Monoclinic SnPbSi4Ge6 from first principles

SnPbSi4Ge6 was derived from SnSi2Ge3 (Imm2; itself made from SiGe by substitution) by replacing 50% of the Sn by Pb in an ordered pattern.

Method
Our DFT code relaxed the cell in PBEsol, with our DFT code's soft PAW datasets, plane waves to 420 eV, Gaussian smearing of 0.1 eV. A copy was also relaxed with the machine-learned potential PET-OMat-S.

Computing times, on virtual CPUs of a shared Intel Xeon (Granite Rapids) server
Method | k-points | One run
PBEsol (our DFT code) | 5×5×5 | 4.4 min on 1 CPU
TPSS (VASP) | 5×5×5 | not given
PET-OMat-S | n/a | under 1 s on 1 CPU
One run is the wall time to compute the 12-atom cell from scratch, at fixed geometry with those k-points, plus any analysis of its bands, orbitals and charges, which differs between methods.

Structure
The crystal is monoclinic (Cm). Its primitive cell in fractional coordinates:
a, b, c = 7.035, 7.035, 7.052 Å; α, β, γ = 99.82°, 80.18°, 60.17°
Si 0.1698 0.1698 0.5001
Si 0.669 0.6686 0
Si 0.3314 0.331 0
Si 0.8302 0.8302 0.5001
Ge 0.8106 0.5452 0.6334
Ge 0.318 0.0463 0.135
Ge 0.6012 0.3988 0.1099
Ge 0.1096 0.8904 0.6011
Ge 0.4548 0.1894 0.6334
Ge 0.9537 0.682 0.135
Pb 0.0012 0.9988 0.0015
Sn 0.5004 0.4996 0.5004

Si has 4 Ge at 2.39 to 2.44 Å; Sn has 4 Ge at 2.60 to 2.65 Å.

Properties
Property | PBEsol | PET-OMat-S
Formation energy (eV/atom) | 0.093 | 0.100
Volume per atom (Å³) | 23.72 | 24.63
Bulk modulus (GPa) | n/a | 58

It has no band gap in PBEsol.

Stability
At 0 K, PBEsol finds no imaginary vibration at the zone centre. In PBEsol it is unstable against its elements.